Relaxed structures: Na2Cr2O7

In Na2Cr2O7, one O atom in 28 (site 1 of 7) was replaced by H, S or Cl. All runs used one cell of 44 atoms, in which the atoms and the lattice relaxed.

Na2Cr2O7 (P-1), relaxed in HSE06:
{"group": "P-1", "cell": {"a": 7.028, "b": 7.1, "c": 7.486, "alpha": 83.93, "beta": 64.08, "gamma": 81.58}, "sites": [["Cr", "2i", 0.1357, 0.6351, 0.1882], ["Cr", "2i", 0.262, 0.841, 0.7505], ["Na", "2i", 0.2148, 0.1439, 0.3507], ["Na", "2i", 0.3903, 0.3352, 0.7335], ["O", "2i", 0.095, 0.3612, 0.6305], ["O", "2i", 0.0971, 0.7598, 0.9884], ["O", "2i", 0.1151, 0.9303, 0.6434], ["O", "2i", 0.236, 0.4219, 0.1262], ["O", "2i", 0.2889, 0.7408, 0.2382], ["O", "2i", 0.4018, 0.995, 0.7601], ["O", "2i", 0.4194, 0.6649, 0.6335]]}

Na2Cr2O7 (P-1), relaxed in PBEsol:
{"group": "P-1", "cell": {"a": 7.004, "b": 7.005, "c": 7.39, "alpha": 84.8, "beta": 63.05, "gamma": 82.38}, "sites": [["Cr", "2i", 0.129, 0.6364, 0.1934], ["Cr", "2i", 0.2539, 0.8439, 0.755], ["Na", "2i", 0.2257, 0.1342, 0.3372], ["Na", "2i", 0.3896, 0.3386, 0.7416], ["O", "2i", 0.0803, 0.7586, 0.9963], ["O", "2i", 0.1044, 0.3669, 0.6136], ["O", "2i", 0.1098, 0.9376, 0.6442], ["O", "2i", 0.2383, 0.4204, 0.1224], ["O", "2i", 0.285, 0.7522, 0.2392], ["O", "2i", 0.3956, 0.0004, 0.7712], ["O", "2i", 0.4166, 0.6654, 0.6297]]}

Na2Cr2O7 (P-1), relaxed in r2SCAN:
{"group": "P-1", "cell": {"a": 6.955, "b": 6.968, "c": 7.331, "alpha": 62.53, "beta": 84.99, "gamma": 82.88}, "sites": [["Cr", "2i", 0.1565, 0.7498, 0.2437], ["Cr", "2i", 0.3658, 0.8711, 0.8033], ["Na", "2i", 0.1285, 0.2316, 0.3316], ["Na", "2i", 0.3394, 0.3849, 0.746], ["O", "2i", 0.0013, 0.3911, 0.7757], ["O", "2i", 0.0623, 0.8933, 0.3542], ["O", "2i", 0.245, 0.7133, 0.7631], ["O", "2i", 0.246, 0.926, 0.9998], ["O", "2i", 0.3336, 0.5845, 0.3722], ["O", "2i", 0.3705, 0.1051, 0.6062], ["O", "2i", 0.4186, 0.2408, 0.1229]]}

Na2Cr2O7 (P-1), relaxed in r2SCAN+rVV10:
{"group": "P-1", "cell": {"a": 6.876, "b": 6.903, "c": 7.239, "alpha": 61.88, "beta": 85.48, "gamma": 83.82}, "sites": [["Cr", "2i", 0.156, 0.7544, 0.24], ["Cr", "2i", 0.3682, 0.8743, 0.799], ["Na", "2i", 0.1237, 0.2388, 0.3235], ["Na", "2i", 0.3417, 0.3831, 0.7507], ["O", "2i", 0.0033, 0.3843, 0.7883], ["O", "2i", 0.0591, 0.8953, 0.3525], ["O", "2i", 0.2393, 0.7145, 0.7642], ["O", "2i", 0.2533, 0.9361, 0.9951], ["O", "2i", 0.3305, 0.5835, 0.3753], ["O", "2i", 0.3768, 0.1104, 0.5956], ["O", "2i", 0.4162, 0.2432, 0.1233]]}

Na2Cr2O7 (P-1), relaxed in PBE0:
{"group": "P-1", "cell": {"a": 7.016, "b": 7.107, "c": 7.504, "alpha": 83.67, "beta": 64.11, "gamma": 81.56}, "sites": [["Cr", "2i", 0.1356, 0.6346, 0.1874], ["Cr", "2i", 0.2626, 0.8403, 0.7494], ["Na", "2i", 0.2135, 0.147, 0.3541], ["Na", "2i", 0.391, 0.3344, 0.7328], ["O", "2i", 0.0955, 0.3618, 0.632], ["O", "2i", 0.0978, 0.7594, 0.9873], ["O", "2i", 0.1152, 0.9293, 0.6423], ["O", "2i", 0.2357, 0.4216, 0.1271], ["O", "2i", 0.2887, 0.7397, 0.2379], ["O", "2i", 0.403, 0.9942, 0.7575], ["O", "2i", 0.4197, 0.6641, 0.6338]]}

S substituting for O (site 1 of 7) in Na2Cr2O7 (P-1), 1 in 28, relaxed in HSE06:
44
Lattice="0.3046 3.9609 -6.8379 6.496 -6.7298 0.2977 -8.1391 -7.1496 -0.5283" pbc="T T T"
O -5.993 -4.119 -7.015
O -4.845 -1.061 -6.36
Cr -3.392 -1.55 -5.905
O -2.539 -7.342 -5.467
Cr -6.712 -4.455 -5.473
O 3.144 -0.858 -5.521
Na -3.174 -5.069 -5.339
O -0.57 -4.948 -5.291
Cr 0.611 -3.874 -5.258
Cr 4.609 -1.403 -5.254
O -2.531 -0.346 -5.34
O 0.151 1.751 -5.108
O -3.454 -2.719 -4.817
Na 4.284 -4.796 -4.732
Na -0.197 -7.34 -4.625
O -5.643 -5.227 -4.568
O -0.62 -9.797 -4.509
O 1.876 -4.488 -4.498
O 0.117 -2.537 -4.54
O 4.597 -2.461 -4.062
Na 1.345 -0.479 -4.02
Na -1.854 -2.271 -3.066
O -3.173 -5.065 -2.908
O 1.394 -7.257 -2.669
O -5.325 -7.481 -2.598
O -1.514 -7.069 -2.593
Na -1.997 -9.505 -2.513
O -0.495 -0.384 -2.437
O 4.273 -5.169 -2.295
Na 1.978 -5.01 -2.183
Na -5.53 -5.091 -2.128
Cr -2.122 -5.758 -1.94
O -1.502 -11.862 -1.84
O 0.426 -9.524 -1.731
O 2.064 -2.779 -1.638
Cr -5.365 -8.671 -1.532
S -0.675 -4.398 -1.481
Cr 1.39 -8.288 -1.446
Cr 5.466 -5.788 -1.434
O 2.869 -8.787 -1.156
O -3.895 -9.061 -1.028
O -2.899 -6.198 -0.454
O 0.794 -7.422 -0.04
O 4.872 -6.213 0.145

S substituting for O (site 1 of 7) in Na2Cr2O7 (P-1), 1 in 28, relaxed in PBEsol:
44
Lattice="0.4506 3.9671 -6.5574 6.3699 -6.7381 0.1423 -8.0189 -7.1996 -0.3489" pbc="T T T"
O -5.84 -3.955 -6.79
O 1.124 -3.481 -6.562
O -4.595 -1.105 -6.019
O 3.106 -0.925 -5.723
Cr -3.171 -1.646 -5.466
Cr -6.564 -4.402 -5.269
O -2.531 -7.382 -5.153
Cr 4.563 -1.431 -5.234
O -0.617 -5.056 -5.081
O 0.19 1.811 -5.133
Na -3.062 -5.093 -5.049
Cr 0.578 -3.969 -4.975
Na 4.169 -4.848 -4.866
O -2.262 -0.441 -4.923
O -0.642 -9.783 -4.379
Na -0.084 -7.378 -4.446
O -5.458 -5.203 -4.402
O -3.345 -2.767 -4.314
O 1.832 -4.627 -4.203
O 0.071 -2.633 -4.227
Na 1.283 -0.45 -4.23
O 4.427 -2.491 -4.03
O -5.196 -7.514 -2.667
O -3.051 -5.168 -2.64
Na -1.685 -2.263 -2.64
O 1.593 -7.258 -2.541
O -0.305 -0.292 -2.463
Na -1.982 -9.55 -2.394
O -1.324 -7.168 -2.387
O 4.315 -5.056 -2.408
Na -5.352 -5.142 -1.978
Na 2.088 -5.004 -1.841
O 1.894 -2.716 -1.76
O -1.34 -11.825 -1.707
O 0.58 -9.578 -1.72
Cr -1.984 -5.885 -1.677
Cr 5.511 -5.724 -1.557
Cr -5.345 -8.648 -1.526
Cr 1.47 -8.302 -1.313
S -0.582 -4.486 -1.122
O -3.895 -9.099 -0.95
O 2.943 -8.755 -0.81
O -2.769 -6.412 -0.216
O 4.881 -6.251 -0.015

S substituting for O (site 1 of 7) in Na2Cr2O7 (P-1), 1 in 28, relaxed in r2SCAN:
44
Lattice="0.4638 3.9395 -6.4876 6.3319 -6.6986 0.1209 -7.9833 -7.1698 -0.3389" pbc="T T T"
O -5.808 -3.923 -6.75
O 1.149 -3.47 -6.51
O -4.566 -1.074 -5.951
O 3.081 -0.926 -5.711
Cr -3.162 -1.637 -5.382
Cr -6.533 -4.375 -5.227
Cr 4.526 -1.425 -5.184
O -2.537 -7.348 -5.099
O -0.622 -5.037 -5.06
O 0.194 1.802 -5.093
Na -3.046 -5.06 -5.012
Cr 0.575 -3.959 -4.932
Na 4.142 -4.821 -4.83
O -2.238 -0.456 -4.823
O -0.65 -9.722 -4.358
Na -0.101 -7.341 -4.42
O -5.424 -5.171 -4.369
O 1.813 -4.625 -4.15
O -3.36 -2.762 -4.245
O 0.066 -2.622 -4.197
Na 1.253 -0.439 -4.237
O 4.372 -2.472 -3.977
O -5.142 -7.482 -2.68
O -3.029 -5.152 -2.618
Na -1.662 -2.24 -2.608
O 1.621 -7.235 -2.544
Na -1.959 -9.511 -2.357
O -1.313 -7.149 -2.355
O 4.31 -5.017 -2.389
O -0.277 -0.291 -2.435
Na -5.311 -5.138 -1.956
Na 2.091 -4.988 -1.796
O 1.888 -2.698 -1.785
O -1.322 -11.77 -1.661
O 0.586 -9.541 -1.725
Cr -1.971 -5.867 -1.652
Cr -5.313 -8.61 -1.541
Cr 5.498 -5.694 -1.544
Cr 1.484 -8.278 -1.321
S -0.576 -4.466 -1.087
O -3.879 -9.072 -0.941
O 2.945 -8.738 -0.801
O -2.776 -6.393 -0.198
O 4.853 -6.24 -0.012

S substituting for O (site 1 of 7) in Na2Cr2O7 (P-1), 1 in 28, relaxed in r2SCAN+rVV10:
44
Lattice="0.4466 3.8643 -6.3768 6.292 -6.6567 0.0808 -7.8379 -7.0368 -0.3459" pbc="T T T"
O -5.655 -3.799 -6.674
O 1.239 -3.409 -6.44
O -4.478 -0.975 -5.874
O 3.034 -0.955 -5.649
Cr -3.117 -1.621 -5.287
Cr -6.419 -4.28 -5.178
O -0.604 -4.993 -5.105
Cr 4.461 -1.475 -5.095
O 0.168 1.768 -5.077
O -2.443 -7.276 -5.022
Na -2.987 -5.005 -4.976
Cr 0.595 -3.931 -4.9
Na 4.105 -4.83 -4.794
O -2.134 -0.498 -4.708
Na -0.042 -7.242 -4.407
O -0.591 -9.599 -4.333
O -5.332 -5.1 -4.314
O -3.39 -2.741 -4.164
O 0.065 -2.608 -4.158
Na 1.207 -0.432 -4.229
O 1.793 -4.63 -4.085
O 4.28 -2.511 -3.884
O -4.965 -7.361 -2.719
O 1.718 -7.165 -2.581
O -2.916 -5.048 -2.609
Na -1.62 -2.239 -2.567
O 4.303 -5.005 -2.385
O -0.23 -0.312 -2.376
Na -1.857 -9.401 -2.322
O -1.204 -7.053 -2.33
Na -5.189 -5.046 -1.93
O 1.813 -2.66 -1.799
O 0.606 -9.427 -1.736
Na 2.106 -4.938 -1.745
O -1.211 -11.625 -1.606
Cr -5.184 -8.472 -1.574
Cr -1.891 -5.787 -1.624
Cr 5.478 -5.686 -1.523
Cr 1.549 -8.192 -1.351
O -3.775 -8.997 -0.971
S -0.527 -4.393 -0.979
O 2.992 -8.701 -0.823
O -2.739 -6.344 -0.205
O 4.802 -6.25 -0.011

S substituting for O (site 1 of 7) in Na2Cr2O7 (P-1), 1 in 28, relaxed in PBE0:
44
Lattice="0.3033 3.9581 -6.8332 6.4936 -6.7279 0.2969 -8.1364 -7.148 -0.5313" pbc="T T T"
O -5.993 -4.117 -7.015
O -4.844 -1.06 -6.358
Cr -3.392 -1.551 -5.903
O -2.538 -7.342 -5.467
Cr -6.711 -4.454 -5.472
O 3.142 -0.861 -5.518
Na -3.173 -5.069 -5.338
O -0.572 -4.947 -5.289
Cr 0.609 -3.874 -5.256
O -2.53 -0.348 -5.339
Cr 4.607 -1.405 -5.249
O 0.15 1.75 -5.104
O -3.458 -2.72 -4.813
Na 4.282 -4.796 -4.73
Na -0.198 -7.339 -4.625
O -5.641 -5.226 -4.569
O -0.621 -9.794 -4.509
O 1.874 -4.488 -4.498
O 0.116 -2.538 -4.538
O 4.595 -2.462 -4.057
Na 1.345 -0.479 -4.019
Na -1.856 -2.273 -3.066
O -3.171 -5.064 -2.908
O 1.392 -7.255 -2.672
O -5.32 -7.479 -2.602
O -1.513 -7.069 -2.593
Na -1.996 -9.504 -2.515
O -0.494 -0.385 -2.436
O 4.271 -5.167 -2.292
Na 1.977 -5.009 -2.183
Na -5.528 -5.091 -2.13
Cr -2.121 -5.758 -1.94
O -1.501 -11.86 -1.842
O 0.426 -9.522 -1.734
O 2.061 -2.777 -1.639
Cr -5.363 -8.669 -1.536
S -0.675 -4.399 -1.479
Cr 1.389 -8.285 -1.449
Cr 5.465 -5.788 -1.433
O 2.867 -8.783 -1.157
O -3.894 -9.061 -1.031
O -2.899 -6.2 -0.456
O 0.791 -7.419 -0.043
O 4.871 -6.214 0.146

Cl substituting for O (site 1 of 7) in Na2Cr2O7 (P-1), 1 in 28, spin-polarized, relaxed in HSE06:
44
Lattice="0.2858 3.9409 -6.8494 6.4892 -6.7416 0.2879 -8.0987 -7.1373 -0.5546" pbc="T T T"
O -5.927 -4.134 -7.03
O 1.09 -3.504 -6.883
O 1.61 -7.764 -6.08
Cr -3.404 -1.519 -5.981
O -2.534 -7.343 -5.539
Cr -6.665 -4.469 -5.493
O 3.107 -0.894 -5.534
O -2.525 -0.311 -5.452
Na -3.141 -5.033 -5.436
O -0.563 -4.973 -5.26
Cr 0.615 -3.895 -5.254
Cr 4.579 -1.426 -5.275
O 0.16 1.724 -5.113
O -3.425 -2.683 -4.879
Na -0.203 -7.386 -4.661
Na 4.288 -4.812 -4.74
O -5.607 -5.238 -4.575
O -0.59 -9.823 -4.545
O 1.884 -4.49 -4.49
O 0.118 -2.554 -4.545
O 4.587 -2.471 -4.072
Na 1.336 -0.491 -4.004
Na -1.862 -2.317 -3.105
O -3.094 -4.976 -3.029
O 1.39 -7.244 -2.659
O -5.267 -7.467 -2.616
O -1.505 -7.162 -2.622
Na -1.957 -9.559 -2.549
O -0.525 -0.418 -2.434
O 4.26 -5.19 -2.301
Na 1.96 -4.991 -2.182
Cr -2.156 -5.823 -2.066
Na -5.484 -5.084 -2.112
O -1.467 -11.903 -1.88
O 0.454 -9.535 -1.751
Cr -5.315 -8.665 -1.557
O 2.039 -2.764 -1.64
Cr 1.404 -8.292 -1.453
Cr 5.446 -5.826 -1.442
Cl -0.634 -4.411 -1.354
O 2.889 -8.783 -1.18
O -3.846 -9.09 -1.08
O -3.006 -6.157 -0.555
O 4.851 -6.234 0.141

Cl substituting for O (site 1 of 7) in Na2Cr2O7 (P-1), 1 in 28, spin-polarized, relaxed in PBEsol (doubtful: it relaxed to a cell whose proportions differ from the given one's by over 8%):
44
Lattice="0.3347 3.8882 -6.6767 6.4094 -6.7141 0.1943 -8.0165 -7.1295 -0.5329" pbc="T T T"
O -5.914 -4.08 -6.979
O -4.75 -1.086 -6.287
Cr -3.306 -1.621 -5.761
O 3.071 -0.964 -5.572
O -2.5 -7.365 -5.403
Cr -6.597 -4.457 -5.422
Na -3.097 -5.08 -5.302
O -0.609 -5.006 -5.205
Cr 0.579 -3.909 -5.177
Cr 4.548 -1.484 -5.196
O -2.427 -0.413 -5.161
O 0.149 1.683 -5.039
Na 4.214 -4.85 -4.765
Na -0.143 -7.382 -4.652
O -3.453 -2.784 -4.643
O -0.62 -9.787 -4.526
O -5.482 -5.228 -4.542
O 1.864 -4.529 -4.419
O 0.075 -2.567 -4.437
Na 1.312 -0.484 -4.06
O 4.486 -2.515 -3.956
Na -1.821 -2.272 -2.978
O -3.064 -5.017 -2.888
O -5.154 -7.416 -2.705
O 1.458 -7.215 -2.731
O -1.39 -7.17 -2.578
Na -1.953 -9.552 -2.528
O -0.415 -0.427 -2.403
O 4.241 -5.17 -2.32
Na -5.384 -5.07 -2.085
Na 1.973 -4.978 -2.104
Cr -2.062 -5.852 -1.956
O -1.382 -11.849 -1.868
O 0.468 -9.515 -1.814
O 1.964 -2.722 -1.755
Cr -5.292 -8.611 -1.623
Cr 1.407 -8.248 -1.486
Cr 5.454 -5.813 -1.47
Cl -0.587 -4.406 -1.241
O -3.839 -9.072 -1.068
O 2.898 -8.73 -1.107
O -2.838 -6.257 -0.434
O 0.726 -7.363 -0.123
O 4.866 -6.276 0.109

Cl substituting for O (site 1 of 7) in Na2Cr2O7 (P-1), 1 in 28, spin-polarized, relaxed in r2SCAN:
44
Lattice="0.4496 3.9129 -6.4929 6.3147 -6.7193 0.0957 -7.9197 -7.1587 -0.3661" pbc="T T T"
O -5.716 -3.93 -6.764
O 1.154 -3.531 -6.532
O -4.556 -1.032 -5.955
O 3.03 -0.96 -5.738
Cr -3.138 -1.619 -5.432
Cr -6.466 -4.385 -5.252
O -2.525 -7.349 -5.176
Cr 4.48 -1.446 -5.213
Na -3.009 -5.024 -5.091
O 0.204 1.779 -5.113
O -0.6 -5.077 -5.039
Na 4.141 -4.842 -4.857
Cr 0.593 -3.99 -4.943
O -2.191 -0.44 -4.903
Na -0.089 -7.393 -4.466
O -0.62 -9.756 -4.414
O -5.371 -5.179 -4.376
O -3.323 -2.731 -4.276
O 1.835 -4.631 -4.151
O 0.075 -2.648 -4.224
Na 1.219 -0.454 -4.236
O 4.339 -2.481 -3.993
O -5.074 -7.479 -2.71
O -2.956 -5.081 -2.701
O 1.622 -7.231 -2.558
Na -1.64 -2.31 -2.625
Na -1.919 -9.593 -2.412
O -1.304 -7.262 -2.392
O 4.307 -5.037 -2.414
O -0.304 -0.331 -2.417
Na -5.236 -5.133 -1.945
O 0.622 -9.562 -1.773
Cr -1.991 -5.953 -1.769
Na 2.085 -4.971 -1.807
O 1.833 -2.682 -1.783
O -1.26 -11.827 -1.708
Cr -5.255 -8.609 -1.576
Cr 5.476 -5.739 -1.561
Cr 1.507 -8.294 -1.353
O -3.826 -9.12 -1.01
Cl -0.518 -4.519 -0.984
O 2.975 -8.749 -0.849
O -2.846 -6.378 -0.276
O 4.816 -6.254 -0.025

Cl substituting for O (site 1 of 7) in Na2Cr2O7 (P-1), 1 in 28, spin-polarized, relaxed in r2SCAN+rVV10:
44
Lattice="0.4627 3.8698 -6.3966 6.2586 -6.6961 0.0479 -7.744 -7.0339 -0.3086" pbc="T T T"
O -5.495 -3.787 -6.631
O 1.298 -3.484 -6.459
O 1.86 -7.621 -5.758
O 2.946 -0.91 -5.671
Cr -3.003 -1.572 -5.294
Cr -6.309 -4.264 -5.161
O -2.412 -7.25 -5.062
O -0.544 -5.046 -5.104
Cr 4.377 -1.445 -5.142
O 0.206 1.765 -5.145
Na -2.92 -4.932 -5.03
Cr 0.645 -3.971 -4.916
Na 4.121 -4.814 -4.84
O -1.995 -0.43 -4.796
O -0.571 -9.627 -4.379
Na -0.008 -7.303 -4.425
Na 1.092 -0.431 -4.26
O -5.249 -5.053 -4.242
O 0.092 -2.644 -4.197
O 1.838 -4.643 -4.074
O -3.219 -2.668 -4.128
O 4.211 -2.476 -3.923
O -4.909 -7.361 -2.699
O -2.812 -5.016 -2.663
O 1.753 -7.172 -2.568
Na -1.491 -2.357 -2.492
O 4.357 -4.949 -2.436
Na -1.812 -9.539 -2.345
O -1.195 -7.225 -2.336
O -0.266 -0.324 -2.329
O 0.678 -9.477 -1.791
Na -5.069 -5.056 -1.844
Na 2.143 -4.912 -1.765
O 1.722 -2.638 -1.793
Cr -1.895 -5.924 -1.716
Cr -5.119 -8.477 -1.557
O -1.112 -11.719 -1.501
Cr 5.44 -5.716 -1.524
Cr 1.603 -8.239 -1.371
O -3.709 -9.054 -1.009
O 3.049 -8.75 -0.853
Cl -0.426 -4.524 -0.886
O -2.793 -6.339 -0.243
O 4.659 -6.245 -0.054

Cl substituting for O (site 1 of 7) in Na2Cr2O7 (P-1), 1 in 28, spin-polarized, relaxed in PBE0:
44
Lattice="0.2855 3.9387 -6.844 6.4875 -6.7406 0.2863 -8.0953 -7.1351 -0.5554" pbc="T T T"
O -5.927 -4.131 -7.028
O 1.091 -3.504 -6.879
O 1.61 -7.761 -6.077
Cr -3.404 -1.518 -5.976
O -2.533 -7.341 -5.537
Cr -6.663 -4.466 -5.491
O 3.106 -0.897 -5.533
Na -3.139 -5.031 -5.434
O -2.523 -0.312 -5.447
O -0.564 -4.972 -5.258
Cr 0.615 -3.895 -5.251
Cr 4.578 -1.427 -5.271
O 0.16 1.723 -5.108
O -3.428 -2.682 -4.874
Na -0.203 -7.384 -4.658
Na 4.287 -4.812 -4.738
O -5.602 -5.234 -4.575
O -0.59 -9.82 -4.544
O 1.883 -4.493 -4.488
O 0.119 -2.555 -4.542
O 4.585 -2.471 -4.067
Na 1.336 -0.49 -4.004
Na -1.861 -2.32 -3.103
O -3.09 -4.975 -3.028
O 1.389 -7.242 -2.66
O -5.262 -7.464 -2.618
O -1.504 -7.163 -2.62
Na -1.956 -9.558 -2.548
O -0.524 -0.419 -2.433
O 4.259 -5.19 -2.299
Na 1.96 -4.991 -2.178
Cr -2.155 -5.824 -2.065
Na -5.48 -5.083 -2.113
O -1.463 -11.901 -1.882
O 0.455 -9.533 -1.752
Cr -5.313 -8.662 -1.56
O 2.037 -2.762 -1.642
Cr 1.405 -8.29 -1.454
Cr 5.446 -5.826 -1.442
Cl -0.633 -4.413 -1.351
O 2.89 -8.78 -1.181
O -3.846 -9.089 -1.081
O -3.007 -6.158 -0.555
O 4.853 -6.235 0.142
